Magnetic moments of Nb3Mn2CoB (Fd-3m)

The starting structure is that of Nb3Co3C (Fd-3m), with the Co on one of its sites replaced by Mn, and C replaced by B.

VASP relaxed the atoms and the lattice in PBE, with PBE PAW potentials (B, Mn_pv, Co, Nb_pv), a 520 eV cutoff, Gaussian smearing of 0.1 eV and 4×4×4 k-points along the computed cell's own vectors. The spins are collinear and spin–orbit coupling is left out, so no moment has an orbital part. An atom's moment is the part within a sphere round it, so the atoms' moments needn't add up to the cell's. In a test, such moments on V to Ni lay typically 0.2 to 0.4 μB from measured ordered moments. In a test, a search of spin orders like the one below ended with antiparallel spins for three in four known antiferromagnets, and with parallel ones for seven in eight ferromagnets.

Computing times, on virtual CPUs of a shared server
Method | k-points | Work | Runs | Total CPU time
PBE (VASP) | 4×4×4 | 1 cell of 28 atoms, relaxed | 5 | 5.6 h
A total includes any relaxation, mostly from another method's geometry, and further runs for band edges, spin states, other properties or references, whose cells and meshes can differ.

The PBE formation energy is against the pure elements, each relaxed by the same method, and has no fitted corrections. In a test on known compounds, such values lay typically 0.05 eV per atom from measured enthalpies, and over 0.18 in one case of ten. It doesn't show whether the crystal is stable against other compounds.

The crystal is cubic (Fd-3m). Its 28-atom cell in POSCAR format:
Nb3Mn2CoB
1.0
0 5.8027 5.8027
5.8027 0 5.8027
5.8027 5.8027 0
B Mn Co Nb
4 8 4 12
Direct
0.125 0.125 0.125
0.625 0.125 0.125
0.125 0.625 0.125
0.125 0.125 0.625
0.8285 0.8285 0.8285
0.7356 0.4215 0.4215
0.4215 0.7356 0.4215
0.4215 0.4215 0.7356
0.8285 0.5144 0.8285
0.8285 0.8285 0.5144
0.5144 0.8285 0.8285
0.4215 0.4215 0.4215
0.625 0.625 0.625
0.125 0.625 0.625
0.625 0.125 0.625
0.625 0.625 0.125
0.1998 0.8002 0.1998
0.4498 0.0502 0.0502
0.0502 0.4498 0.4498
0.4498 0.0502 0.4498
0.0502 0.0502 0.4498
0.4498 0.4498 0.0502
0.1998 0.1998 0.8002
0.8002 0.1998 0.1998
0.1998 0.8002 0.8002
0.8002 0.8002 0.1998
0.0502 0.4498 0.0502
0.8002 0.1998 0.8002

Spin moments in μB, in the same order of atoms:
PBE: 0.03 0.03 0.03 0.03 2.12 2.12 2.12 2.12 2.12 2.12 2.12 2.12 1.14 1.14 1.14 1.14 −0.28 −0.28 −0.28 −0.28 −0.28 −0.28 −0.28 −0.28 −0.28 −0.28 −0.28 −0.28

Net spin moment of the 28-atom cell: PBE gives 17.74 μB
Formation energy: PBE gives −0.151 eV/atom
Volume: PBE gives 13.96 Å³ per atom

In PBE the state given has parallel spins, and no gap or one of under 0.1 eV. Its spins started with sizes of 4 μB on Mn and 2.5 μB on Co. The crystal was first relaxed from a start with parallel spins, and two other patterns of signs were then tried at that geometry. The first state is the one given. The nearest other had antiparallel spins that don't cancel, with a net moment of 15.15 μB for this cell, and lay 15 meV per atom of Co or Mn above it. An order that wasn't tried may lie lower. The relaxation kept the symmetry of the atoms and their starting spins. Any distortions of under 0.02 Å were then averaged out.